Relaxed structures from a DFT study of SiGe (F-43m) with C on 3.12% of the Ge sites (7.3×10²⁰ cm⁻³); ordered alloy, periodic array of neutral dopants, at the undoped r2SCAN lattice

They can include metastable forms, forms that only their symmetry keeps from distorting, and reference structures, such as a clean host or a free molecule. Many lattices were held, and may come from another functional.

A doped cell (1 C, 31 Ge and 32 Si atoms), relaxed in r2SCAN on the undoped crystal's lattice:
64
Lattice="11.0936 0 0 0 11.0936 0 0 0 11.0936" pbc="T T T"
C 0.003 0.001 0.001
Ge 5.55 0.001 0.002
Ge 8.393 2.706 0.009
Ge 0.002 5.549 0.002
Ge 5.549 5.549 0.002
Ge 2.707 8.392 0.009
Si 1.177 1.176 1.177
Si 9.922 9.921 1.177
Si 6.94 1.389 1.39
Si 4.129 4.128 1.385
Si 9.708 4.158 1.39
Si 1.39 6.939 1.39
Si 6.97 6.969 1.384
Si 4.16 9.708 1.39
Ge 8.393 0.008 2.706
Ge 11.091 2.705 2.706
Ge 0.009 8.392 2.705
Ge 2.706 11.09 2.705
Ge 5.545 2.773 2.773
Ge 2.774 5.544 2.773
Ge 8.323 5.552 2.773
Ge 5.553 8.322 2.773
Si 4.129 1.384 4.128
Si 1.386 4.128 4.129
Si 9.712 6.969 4.127
Si 6.969 9.711 4.128
Si 9.709 1.389 4.159
Si 6.934 4.163 4.163
Si 4.164 6.933 4.163
Si 1.39 9.708 4.159
Ge 0.002 0.001 5.549
Ge 5.549 0.001 5.549
Ge 2.774 2.773 5.544
Ge 0.001 5.549 5.549
Ge 5.548 5.548 5.548
Ge 8.324 8.323 5.545
Ge 8.323 2.773 5.552
Ge 2.774 8.322 5.552
Si 1.391 1.39 6.939
Si 4.163 4.163 6.933
Si 6.934 6.933 6.933
Si 9.708 9.707 6.939
Si 6.97 1.384 6.97
Si 9.712 4.127 6.969
Si 1.385 6.969 6.969
Si 4.127 9.711 6.969
Ge 5.553 2.773 8.322
Ge 8.324 5.545 8.323
Ge 2.774 5.552 8.322
Ge 5.546 8.323 8.323
Ge 2.706 0.009 8.392
Ge 0.009 2.705 8.392
Ge 11.09 8.393 8.393
Ge 8.394 11.09 8.393
Si 4.16 1.39 9.708
Si 6.969 4.127 9.711
Si 1.39 4.158 9.708
Si 9.708 6.939 9.707
Si 4.128 6.969 9.711
Si 6.941 9.707 9.707
Si 9.922 1.177 9.922
Si 1.179 9.921 9.92
Ge 2.706 2.705 11.09
Ge 8.394 8.392 11.09
